Relaxed structures: Cs2PtF6

In Cs2PtF6, a fraction x of the F atoms was replaced by Cl. Every composition used one cell of 9 atoms with 6 of these sites, and the atoms and the lattice relaxed.

Cs2PtF6 (Fm-3m), relaxed in r2SCAN (our DFT code):
{"group": "Fm-3m", "cell": {"a": 9.033}, "sites": [["Cs", "8c", 0.25, 0.25, 0.25], ["F", "24e", 0, 0, 0.2157], ["Pt", "4a", 0, 0, 0]]}

Cs2PtF6 (Fm-3m), relaxed in PBEsol (our DFT code):
{"group": "Fm-3m", "cell": {"a": 9.001}, "sites": [["Cs", "8c", 0.25, 0.25, 0.25], ["F", "24e", 0, 0, 0.2163], ["Pt", "4a", 0, 0, 0]]}

Cs2PtF6 (Fm-3m), relaxed in r2SCAN+SOC (our DFT code):
{"group": "Fm-3m", "cell": {"a": 9.037}, "sites": [["Cs", "8c", 0.25, 0.25, 0.25], ["F", "24e", 0, 0, 0.2157], ["Pt", "4a", 0, 0, 0]]}

Cs2PtClF5 (I4mm), relaxed in PBEsol (our DFT code):
{"group": "I4mm", "cell": {"a": 6.764, "c": 8.601}, "sites": [["Cl", "2a", 0, 0, 0.264], ["Cs", "4b", 0, 0.5, 0.2418], ["F", "2a", 0, 0, 0.7712], ["F", "8c", 0.204, 0.204, 0.9955], ["Pt", "2a", 0, 0, 0.9993]]}

Cs2PtClF5 (I4mm), relaxed in r2SCAN+SOC (our DFT code):
{"group": "I4mm", "cell": {"a": 6.842, "c": 8.495}, "sites": [["Cl", "2a", 0, 0, 0.2695], ["Cs", "4b", 0, 0.5, 0.2416], ["F", "2a", 0, 0, 0.7684], ["F", "8c", 0.202, 0.202, 0.9949], ["Pt", "2a", 0, 0, 0.9992]]}

Cs2PtCl3F3 (Fmm2), relaxed in LDA (GPAW):
{"group": "Fmm2", "cell": {"a": 8.676, "b": 9.995, "c": 9.466}, "sites": [["Cl", "4a", 0, 0, 0.2342], ["Cl", "8d", 0.2365, 0, 0.4976], ["Cs", "8b", 0.25, 0.25, 0.2491], ["F", "4a", 0, 0, 0.7902], ["F", "8c", 0, 0.1935, 0.993], ["Pt", "4a", 0, 0, 0.9963]]}

Cs2PtCl3F3 (Fmm2), relaxed in r2SCAN+SOC (our DFT code):
{"group": "Fmm2", "cell": {"a": 9.226, "b": 10.363, "c": 9.886}, "sites": [["Cl", "4a", 0, 0, 0.2292], ["Cl", "8d", 0.2484, 0, 0.4959], ["Cs", "8b", 0.25, 0.25, 0.2491], ["F", "4a", 0, 0, 0.7972], ["F", "8c", 0, 0.1895, 0.9933], ["Pt", "4a", 0, 0, 0.9969]]}

Cs2PtCl5F (I4mm), relaxed in PBEsol (our DFT code):
{"group": "I4mm", "cell": {"a": 7.078, "c": 10.262}, "sites": [["Cl", "2a", 0, 0, 0.7778], ["Cl", "8c", 0.2315, 0.2315, 0.0048], ["Cs", "4b", 0, 0.5, 0.2533], ["F", "2a", 0, 0, 0.1947], ["Pt", "2a", 0, 0, 0.0016]]}

Cs2PtCl5F (I4mm), relaxed in r2SCAN+SOC (our DFT code):
{"group": "I4mm", "cell": {"a": 7.156, "c": 10.416}, "sites": [["Cl", "2a", 0, 0, 0.7791], ["Cl", "8c", 0.2306, 0.2306, 0.0052], ["Cs", "4b", 0, 0.5, 0.2533], ["F", "2a", 0, 0, 0.1917], ["Pt", "2a", 0, 0, 0.0016]]}

Cs2PtCl6 (Fm-3m), relaxed in r2SCAN (our DFT code):
{"group": "Fm-3m", "cell": {"a": 10.338}, "sites": [["Cl", "24e", 0, 0, 0.2264], ["Cs", "8c", 0.25, 0.25, 0.25], ["Pt", "4a", 0, 0, 0]]}

Cs2PtCl6 (Fm-3m), relaxed in r2SCAN+SOC (our DFT code):
{"group": "Fm-3m", "cell": {"a": 10.34}, "sites": [["Cl", "24e", 0, 0, 0.2265], ["Cs", "8c", 0.25, 0.25, 0.25], ["Pt", "4a", 0, 0, 0]]}
